Computed properties of BeAuVO4 (I-4)

This crystal was derived from BeAgVO4 (I-4) by replacing Ag by Au.

Method
The geometry is from r2SCAN (our DFT code, 500 eV cutoff) under symmetry constraints. Single-point runs followed with the hybrid HSE06 (our DFT code) and the hybrid HISS+SOC (our DFT code). Values from PBEsol (VASP) follow a separate relaxation.

Computing times, on virtual CPUs of a shared AMD EPYC server
Method | k-points | One run
r2SCAN (our DFT code) | 7×7×7 | 38 s on 1 CPU
PBEsol (VASP) | 7×7×7 | not given
r2SCAN+D3(BJ) (our DFT code) | 7×7×7 | 35 s on 1 CPU
r2SCAN-L (VASP) | 7×7×7 | not given
HSE06 (our DFT code) | 4×4×4 | 31 s on 1 CPU
HISS+SOC (our DFT code) | 4×4×4 | 1.9 min on 2 CPUs
One run is the wall time to compute the 7-atom cell from scratch, at fixed geometry with those k-points, plus any analysis of its bands, orbitals and charges, which differs between methods.

A machine-learned potential finds that this structure, once disturbed, distorts and gains at least 23 meV per atom. HISS is a doubly range-separated hybrid on PBE, with exact exchange only at middle range.

Structure
The crystal is tetragonal (I-4). Its primitive cell in extended XYZ format, in Å:
7
Lattice="-2.4252 2.4252 3.8492 2.4252 -2.4252 3.8492 2.4252 2.4252 -3.8492" pbc="T T T"
Be 2.425 0 1.925
O 1.264 -0.637 2.871
O 1.788 1.161 0.978
O 1.161 3.062 -0.978
O 0.637 1.264 4.827
V 0 0 3.849
Au 0 0 0

Be has 4 O at 1.63 Å; V has 4 O at 1.72 Å; Au has 4 O at 2.35 Å.

Properties
Property | Method and value
Band gap (eV) | r2SCAN gives 1.29, HSE06 gives 2.36, PBEsol gives 0.92, HISS+SOC gives 2.65
Formation energy (eV/atom) | r2SCAN gives −1.938, PBEsol gives −1.817
Volume per atom (Å³) | r2SCAN gives 12.94, PBEsol gives 12.73
Mean electronic permittivity | r2SCAN gives 5.24
Highest TO phonon at Γ (cm⁻¹) | r2SCAN gives 879, PBEsol gives 848

In r2SCAN the gap is nearly direct; the valence edge is mainly Au d and O p; the conduction edge is mainly Au s and V d.

Stability
At 0 K, r2SCAN finds it unstable, with imaginary vibration at the zone centre (down to 72i cm⁻¹).